Relaxed structures: Ba3Sr

Films of Ba3Sr with (11-20) faces were cut to different thicknesses. Each has the bulk's composition, and bare surfaces. The in-plane lattice was held at the bulk's, and all atoms relaxed.

Ba3Sr (P-6m2), relaxed in r2SCAN:
{"group": "P-6m2", "cell": {"a": 4.455, "c": 14.801}, "sites": [["Ba", "1a", 0, 0, 0], ["Ba", "2h", "1/3", "2/3", 0.2533], ["Sr", "1b", 0, 0, 0.5]]}

The (11-20) surface of Ba3Sr (P-6m2), 4.3 Å film, relaxed in r2SCAN:
8
Lattice="14.7998 0 0 0 7.7157 0 0 0 15.1469" pbc="T T F"
Ba 3.729 0.644 6.272
Ba 11.07 0.644 6.272
Ba 0 4.502 6.312
Sr 7.4 4.497 6.458
Sr 7.4 0.639 8.689
Ba 0 0.644 8.835
Ba 3.729 4.502 8.875
Ba 11.07 4.502 8.875

The (11-20) surface of Ba3Sr (P-6m2), 4.3 Å film, relaxed in PBEsol:
8
Lattice="14.1406 0 0 0 7.4372 0 0 0 15.1469" pbc="T T F"
Ba 3.554 0.622 6.276
Ba 10.586 0.622 6.276
Ba 0 4.341 6.304
Sr 7.07 4.331 6.435
Sr 7.07 0.613 8.712
Ba 0 0.623 8.843
Ba 3.554 4.34 8.871
Ba 10.586 4.34 8.871

The (11-20) surface of Ba3Sr (P-6m2), 6.4 Å film, relaxed in r2SCAN:
12
Lattice="14.7998 0 0 0 7.7157 0 0 0 17.2939" pbc="T T F"
Ba 3.753 0.665 6.286
Ba 11.047 0.665 6.286
Ba 0 4.519 6.264
Sr 7.4 4.44 6.496
Sr 7.4 0.584 8.647
Ba 0 0.662 8.647
Ba 3.72 4.519 8.647
Ba 11.08 4.519 8.647
Sr 7.4 4.44 10.798
Ba 3.753 0.665 11.008
Ba 11.047 0.665 11.008
Ba 0 4.519 11.03

The (11-20) surface of Ba3Sr (P-6m2), 6.4 Å film, relaxed in PBEsol:
12
Lattice="14.1406 0 0 0 7.4372 0 0 0 17.2939" pbc="T T F"
Ba 3.581 0.636 6.336
Ba 10.559 0.636 6.336
Ba 0 4.367 6.304
Sr 7.07 4.279 6.514
Ba 0 0.649 8.647
Sr 7.07 0.558 8.647
Ba 3.546 4.353 8.647
Ba 10.595 4.353 8.647
Sr 7.07 4.279 10.78
Ba 3.581 0.636 10.957
Ba 10.559 0.636 10.957
Ba 0 4.367 10.99

The (11-20) surface of Ba3Sr (P-6m2), 8.6 Å film, relaxed in r2SCAN:
16
Lattice="14.7998 0 0 0 7.7157 0 0 0 19.4408" pbc="T T F"
Ba 3.775 0.681 6.102
Ba 11.025 0.681 6.102
Ba 0 4.524 6.056
Sr 7.4 4.401 6.399
Sr 7.4 0.534 8.648
Ba 0 0.667 8.59
Ba 3.705 4.543 8.632
Ba 11.095 4.543 8.632
Ba 3.705 0.686 10.808
Ba 11.095 0.686 10.808
Sr 7.4 4.392 10.793
Ba 0 4.525 10.851
Sr 7.4 0.543 13.042
Ba 3.775 4.539 13.339
Ba 11.025 4.539 13.339
Ba 0 0.666 13.385

The (11-20) surface of Ba3Sr (P-6m2), 8.6 Å film, relaxed in PBEsol:
16
Lattice="14.1406 0 0 0 7.4372 0 0 0 19.4408" pbc="T T F"
Ba 3.601 0.658 6.206
Ba 10.54 0.658 6.206
Ba 0 4.35 6.153
Sr 7.07 4.249 6.452
Ba 0 0.631 8.633
Sr 7.07 0.514 8.692
Ba 3.533 4.386 8.672
Ba 10.607 4.386 8.672
Sr 7.07 4.232 10.749
Ba 3.533 0.667 10.769
Ba 10.607 0.667 10.769
Ba 0 4.35 10.808
Sr 7.07 0.531 12.989
Ba 3.601 4.377 13.235
Ba 10.54 4.377 13.235
Ba 0 0.632 13.288
